Relaxed structures: Li2PbGeS4

In Li2PbGeS4, one Ge atom in 4 was replaced by Al or Ga. All runs used one cell of 32 atoms, in which the atoms and the lattice relaxed.

Li2PbGeS4 (I-42m), relaxed in PBEsol (GPAW):
{"group": "I-42m", "cell": {"a": 6.526, "c": 7.648}, "sites": [["Ge", "2b", 0, 0, 0.5], ["Li", "4d", 0, 0.5, 0.25], ["Pb", "2a", 0, 0, 0], ["S", "8i", 0.1983, 0.1983, 0.6659]]}

Li2PbGeS4 (I-42m), relaxed in AM05 (VASP):
{"group": "I-42m", "cell": {"a": 6.531, "c": 7.713}, "sites": [["Ge", "2b", 0, 0, 0.5], ["Li", "4d", 0, 0.5, 0.25], ["Pb", "2a", 0, 0, 0], ["S", "8i", 0.198, 0.198, 0.6654]]}

Al substituting for Ge in Li2PbGeS4 (I-42m), 1 in 4, relaxed in PBEsol (GPAW):
{"group": "I-4m2", "cell": {"a": 9.159, "c": 15.49}, "sites": [["Al", "2b", 0, 0, 0.5], ["Ge", "2a", 0, 0, 0], ["Ge", "2c", 0, 0.5, 0.25], ["Ge", "2d", 0, 0.5, 0.75], ["Li", "16j", 0.2495, 0.2496, 0.1243], ["Pb", "4e", 0, 0, 0.2615], ["Pb", "4f", 0, 0.5, 0.0099], ["S", "8i", 0, 0.1993, 0.4152], ["S", "8i", 0, 0.2027, 0.9206], ["S", "8i", 0, 0.298, 0.1697], ["S", "8i", 0, 0.3016, 0.6671]]}

Al substituting for Ge in Li2PbGeS4 (I-42m), 1 in 4, relaxed in AM05 (VASP):
{"group": "I-4m2", "cell": {"a": 9.156, "c": 15.737}, "sites": [["Al", "2b", 0, 0, 0.5], ["Ge", "2a", 0, 0, 0], ["Ge", "2c", 0, 0.5, 0.25], ["Ge", "2d", 0, 0.5, 0.75], ["Li", "16j", 0.2484, 0.2496, 0.8759], ["Pb", "4e", 0, 0, 0.2653], ["Pb", "4f", 0, 0.5, 0.0133], ["S", "8i", 0, 0.1977, 0.4153], ["S", "8i", 0, 0.204, 0.9227], ["S", "8i", 0, 0.2983, 0.1703], ["S", "8i", 0, 0.3021, 0.6677]]}

Ga substituting for Ge in Li2PbGeS4 (I-42m), 1 in 4, relaxed in r2SCAN (VASP) (doubtful: two programs disagree under PBEsol):
{"group": "I-4m2", "cell": {"a": 9.138, "c": 16.044}, "sites": [["Ga", "2b", 0, 0, 0.5], ["Ge", "2a", 0, 0, 0], ["Ge", "2c", 0, 0.5, 0.25], ["Ge", "2d", 0, 0.5, 0.75], ["Li", "16j", 0.2493, 0.2498, 0.8749], ["Pb", "4e", 0, 0, 0.2642], ["Pb", "4f", 0, 0.5, 0.0118], ["S", "8i", 0, 0.1996, 0.4161], ["S", "8i", 0, 0.2024, 0.9238], ["S", "8i", 0, 0.2988, 0.1726], ["S", "8i", 0, 0.3031, 0.6698]]}

Ga substituting for Ge in Li2PbGeS4 (I-42m), 1 in 4, relaxed in PBEsol (GPAW) (doubtful: two programs disagree under PBEsol):
{"group": "I-4m2", "cell": {"a": 9.166, "c": 15.496}, "sites": [["Ga", "2b", 0, 0, 0.5], ["Ge", "2a", 0, 0, 0], ["Ge", "2c", 0, 0.5, 0.25], ["Ge", "2d", 0, 0.5, 0.75], ["Li", "16j", 0.2491, 0.2493, 0.8753], ["Pb", "4e", 0, 0, 0.2611], ["Pb", "4f", 0, 0.5, 0.0094], ["S", "8i", 0, 0.2021, 0.4138], ["S", "8i", 0, 0.2025, 0.9206], ["S", "8i", 0, 0.2979, 0.1699], ["S", "8i", 0, 0.3016, 0.6672]]}

Ga substituting for Ge in Li2PbGeS4 (I-42m), 1 in 4, relaxed in AM05 (VASP):
{"group": "I-4m2", "cell": {"a": 9.156, "c": 15.743}, "sites": [["Ga", "2b", 0, 0, 0.5], ["Ge", "2a", 0, 0, 0], ["Ge", "2c", 0, 0.5, 0.25], ["Ge", "2d", 0, 0.5, 0.75], ["Li", "16j", 0.2483, 0.2495, 0.8757], ["Pb", "4e", 0, 0, 0.2647], ["Pb", "4f", 0, 0.5, 0.0125], ["S", "8i", 0, 0.1992, 0.4146], ["S", "8i", 0, 0.204, 0.9226], ["S", "8i", 0, 0.2982, 0.1705], ["S", "8i", 0, 0.302, 0.6678]]}
